Relaxed structures: Mo2Ru7Co3

Shear strain was applied to Mo2Ru7Co3 between [100] and [010]. The strain is the decrease of the right angle between them, in hundredths of a radian. Indices refer to the conventional cell of the ordered crystal (Pm). Only the atoms relaxed in the strained cells.

Mo2Ru7Co3 (Pm), +2.25% shear strain between [100] and [010], spin-polarized, relaxed in r2SCAN:
12
Lattice="4.6162 0.0524 -0.0025 -0.0301 -2.6999 0 0.0382 0.0004 -12.6492" pbc="T T T"
Mo 0.783 -2.675 -11.57
Co 3.115 -1.31 -11.625
Ru 3.803 0.025 -9.552
Co 1.579 -1.332 -9.509
Mo 0.752 -2.688 -7.42
Ru 3.087 -1.311 -7.374
Ru 3.83 0.034 -5.255
Ru 1.552 -1.337 -5.228
Ru 0.738 -2.683 -3.136
Co 3.1 -1.308 -3.146
Ru 1.582 -1.331 -1.071
Ru 3.824 0.034 -1.025

Mo2Ru7Co3 (Pm), +2.25% shear strain between [100] and [010], spin-polarized, relaxed in PBEsol:
12
Lattice="4.601 0.0518 -0.0001 -0.03 -2.6654 0 0.0313 0.0004 -12.5773" pbc="T T T"
Co 3.086 -1.293 -11.553
Mo 0.757 -2.642 -11.506
Co 1.592 -1.314 -9.474
Ru 3.792 0.026 -9.492
Mo 0.753 -2.653 -7.383
Ru 3.079 -1.294 -7.339
Ru 1.556 -1.319 -5.183
Ru 3.82 0.034 -5.216
Ru 0.721 -2.651 -3.116
Co 3.096 -1.292 -3.118
Ru 1.572 -1.313 -1.056
Ru 3.79 0.032 -1.028

Mo2Ru7Co3 (Pm), +4.5% shear strain between [100] and [010], spin-polarized, relaxed in r2SCAN:
12
Lattice="4.6162 0.1049 -0.0025 -0.0602 -2.6999 0 0.0382 0.0007 -12.6492" pbc="T T T"
Mo 0.753 -2.649 -11.57
Co 3.098 -1.27 -11.625
Ru 3.802 0.048 -9.553
Co 1.569 -1.313 -9.509
Mo 0.723 -2.675 -7.42
Ru 3.072 -1.273 -7.374
Ru 3.829 0.066 -5.256
Ru 1.538 -1.322 -5.227
Ru 0.707 -2.665 -3.136
Co 3.082 -1.268 -3.147
Ru 1.569 -1.312 -1.071
Ru 3.823 0.066 -1.024

Mo2Ru7Co3 (Pm), +4.5% shear strain between [100] and [010], spin-polarized, relaxed in PBEsol:
12
Lattice="4.601 0.1035 -0.0001 -0.06 -2.6654 0 0.0313 0.0007 -12.5773" pbc="T T T"
Co 3.069 -1.255 -11.553
Mo 0.728 -2.617 -11.505
Co 1.581 -1.292 -9.474
Ru 3.79 0.05 -9.493
Mo 0.724 -2.64 -7.384
Ru 3.063 -1.257 -7.339
Ru 1.542 -1.304 -5.183
Ru 3.818 0.067 -5.216
Ru 0.691 -2.636 -3.116
Co 3.081 -1.252 -3.118
Ru 1.559 -1.292 -1.057
Ru 3.788 0.063 -1.028

Mo2Ru7Co3 (Pm), +6.75% shear strain between [100] and [010], spin-polarized, relaxed in r2SCAN:
12
Lattice="4.6162 0.1573 -0.0025 -0.0903 -2.6999 0.0001 0.0382 0.0011 -12.6492" pbc="T T T"
Mo 0.723 -2.62 -11.569
Co 3.077 -1.232 -11.623
Ru 3.8 0.067 -9.554
Co 1.563 -1.291 -9.51
Mo 0.694 -2.661 -7.421
Ru 3.056 -1.238 -7.374
Ru 3.826 0.095 -5.258
Ru 1.528 -1.303 -5.225
Ru 0.675 -2.645 -3.136
Co 3.065 -1.228 -3.147
Ru 1.559 -1.289 -1.072
Ru 3.819 0.094 -1.021

Mo2Ru7Co3 (Pm), +6.75% shear strain between [100] and [010], spin-polarized, relaxed in PBEsol:
12
Lattice="4.601 0.1553 -0.0001 -0.09 -2.6654 0 0.0313 0.0011 -12.5773" pbc="T T T"
Co 3.049 -1.22 -11.553
Mo 0.7 -2.59 -11.504
Co 1.574 -1.266 -9.474
Ru 3.787 0.072 -9.494
Mo 0.695 -2.626 -7.385
Ru 3.047 -1.222 -7.338
Ru 1.53 -1.286 -5.182
Ru 3.816 0.096 -5.215
Ru 0.662 -2.619 -3.116
Co 3.064 -1.214 -3.118
Ru 1.548 -1.268 -1.057
Ru 3.784 0.09 -1.028
